Relaxed structures: InSb

In InSb, one In atom in 12 (site 2 of 2) was replaced by Mn, Fe or Cu. All runs used one cell of 24 atoms, in which the atoms and the lattice relaxed.

Mn substituting for In (site 2 of 2) in InSb (Cmcm), 1 in 12, spin-polarized, relaxed in PBEsol:
24
Lattice="5.9894 0 0 0 -6.1506 0.008 -2.9947 3.104 -17.3298" pbc="T T T"
Sb 2.995 -2.421 -16.009
Sb 0 0.633 -15.991
In 2.995 0.636 -15.877
In 0 -2.436 -15.715
In 2.995 -3.346 -12.999
Sb 2.995 -0.246 -12.994
Sb 0 -3.296 -12.863
In 0 -0.209 -12.916
In 2.995 0.651 -10.15
Sb 2.995 -2.421 -9.992
In 0 -2.254 -10.025
Sb 0 0.84 -9.741
Mn 0 -3.76 -7.327
Sb 2.995 -3.704 -7.331
Sb 0 -0.794 -7.249
In 2.995 -0.612 -7.156
Sb 0 -2.902 -4.671
In 0 0.252 -4.393
In 2.995 -2.757 -4.317
Sb 2.995 0.274 -4.291
In 0 -3.664 -1.702
In 2.995 -0.665 -1.452
Sb 0 -0.608 -1.356
Sb 2.995 -3.751 -1.344

Mn substituting for In (site 2 of 2) in InSb (Cmcm), 1 in 12, spin-polarized, relaxed in r2SCAN (doubtful: the cells may differ in a second way, such as a distortion that only some of them made, so their differences needn't come from the stated change):
24
Lattice="6.0586 0 0 0 -6.1253 0.0122 -3.0293 3.1021 -18.2528" pbc="T T T"
Sb 3.029 -2.918 -16.854
Sb 0 0.145 -16.827
In 0 -2.914 -16.577
In 3.029 0.146 -16.6
Sb 0 -3.204 -13.607
Sb 3.029 -0.164 -13.613
In 3.029 -3.242 -13.526
In 0 -0.129 -13.449
In 0 -2.433 -10.667
In 3.029 0.489 -10.68
Sb 3.029 -2.547 -10.471
Sb 0 0.651 -10.321
Sb 3.029 -3.577 -7.769
Sb 0 -0.676 -7.735
Mn 0 -3.682 -7.588
In 3.029 -0.478 -7.5
Sb 0 -2.88 -4.794
In 0 0.229 -4.784
In 3.029 -2.865 -4.706
Sb 3.029 0.175 -4.566
In 0 -3.127 -1.784
In 3.029 -0.08 -1.606
Sb 0 -0.065 -1.451
Sb 3.029 -3.134 -1.411

Fe substituting for In (site 2 of 2) in InSb (Cmcm), 1 in 12, spin-polarized, relaxed in PBEsol:
24
Lattice="5.9641 0 0 0 -6.1816 0.0494 -2.982 3.243 -17.2586" pbc="T T T"
Sb 2.982 -2.266 -15.907
Sb 0 0.765 -15.873
In 2.982 0.784 -15.814
In 0 -2.305 -15.577
In 2.982 -3.31 -12.96
Sb 2.982 -0.187 -12.93
Sb 0 -3.24 -12.755
In 0 -0.116 -12.778
In 2.982 0.828 -10.117
Sb 2.982 -2.264 -10.025
In 0 -2.161 -9.928
Sb 0 0.983 -9.499
Fe 0 -3.445 -7.429
Sb 2.982 -3.502 -7.344
Sb 0 -0.824 -7.139
In 2.982 -0.377 -7.132
Sb 0 -3.162 -4.798
In 2.982 -2.772 -4.289
In 0 0.036 -4.272
Sb 2.982 0.254 -4.218
In 0 -3.775 -1.729
In 2.982 -0.692 -1.371
Sb 2.982 -3.802 -1.324
Sb 0 -0.714 -1.301

Fe substituting for In (site 2 of 2) in InSb (Cmcm), 1 in 12, spin-polarized, relaxed in r2SCAN (doubtful):
24
Lattice="6.0454 0 0 0 -6.1419 0.0406 -3.0227 3.1907 -18.1324" pbc="T T T"
Sb 3.023 -2.775 -16.698
Sb 0 0.288 -16.687
In 3.023 0.299 -16.47
In 0 -2.771 -16.387
In 3.023 -3.174 -13.464
Sb 3.023 -0.079 -13.5
Sb 0 -3.098 -13.445
In 0 0.005 -13.35
In 3.023 0.597 -10.58
In 0 -2.28 -10.475
Sb 3.023 -2.456 -10.444
Sb 0 0.817 -10.061
Fe 0 -3.494 -7.814
Sb 3.023 -3.468 -7.727
Sb 0 -0.773 -7.608
In 3.023 -0.362 -7.423
Sb 0 -3.114 -4.936
In 0 0.02 -4.664
In 3.023 -2.953 -4.632
Sb 3.023 0.077 -4.481
In 0 -3.231 -1.862
Sb 0 -0.15 -1.457
In 3.023 -0.133 -1.53
Sb 3.023 -3.207 -1.407

Cu substituting for In (site 2 of 2) in InSb (Cmcm), 1 in 12, relaxed in PBEsol:
24
Lattice="5.9627 0 0 0 -6.169 0.0315 -2.9814 3.1844 -17.309" pbc="T T T"
Sb 2.981 -2.348 -15.98
Sb 0 0.638 -15.917
In 2.981 0.699 -15.868
In 0 -2.431 -15.643
In 2.981 -3.319 -13
Sb 2.981 -0.199 -12.965
Sb 0 -3.321 -12.827
In 0 -0.204 -12.819
In 2.981 0.789 -10.138
Sb 2.981 -2.298 -10.05
In 0 -2.119 -10.015
Sb 0 1.012 -9.553
Cu 0 -3.418 -7.476
Sb 2.981 -3.448 -7.352
Sb 0 -0.779 -7.218
In 2.981 -0.331 -7.129
Sb 0 -3.143 -4.802
In 2.981 -2.794 -4.283
In 0 0.013 -4.311
Sb 2.981 0.228 -4.213
In 0 -3.782 -1.778
In 2.981 -0.714 -1.365
Sb 2.981 -3.814 -1.32
Sb 0 -0.734 -1.309

Cu substituting for In (site 2 of 2) in InSb (Cmcm), 1 in 12, relaxed in r2SCAN (doubtful: the cells may differ in a second way, such as a distortion that only some of them made, so their differences needn't come from the stated change):
24
Lattice="6.0271 0 0 0 -6.1276 0.0307 -3.0136 3.1561 -18.1912" pbc="T T T"
Sb 3.014 -2.846 -16.783
Sb 0 0.214 -16.74
In 0 -2.84 -16.457
In 3.014 0.22 -16.522
In 3.014 -3.181 -13.496
Sb 0 -3.116 -13.524
Sb 3.014 -0.089 -13.541
In 0 -0.014 -13.285
In 3.014 0.575 -10.602
Sb 3.014 -2.47 -10.492
In 0 -2.276 -10.528
Sb 0 0.837 -10.046
Cu 0 -3.464 -7.846
Sb 3.014 -3.427 -7.767
Sb 0 -0.833 -7.657
In 3.014 -0.33 -7.44
Sb 0 -3.157 -5
In 3.014 -2.992 -4.667
In 0 -0.037 -4.729
Sb 3.014 0.031 -4.486
In 0 -3.165 -1.932
Sb 0 -0.094 -1.471
In 3.014 -0.068 -1.52
Sb 3.014 -3.134 -1.396
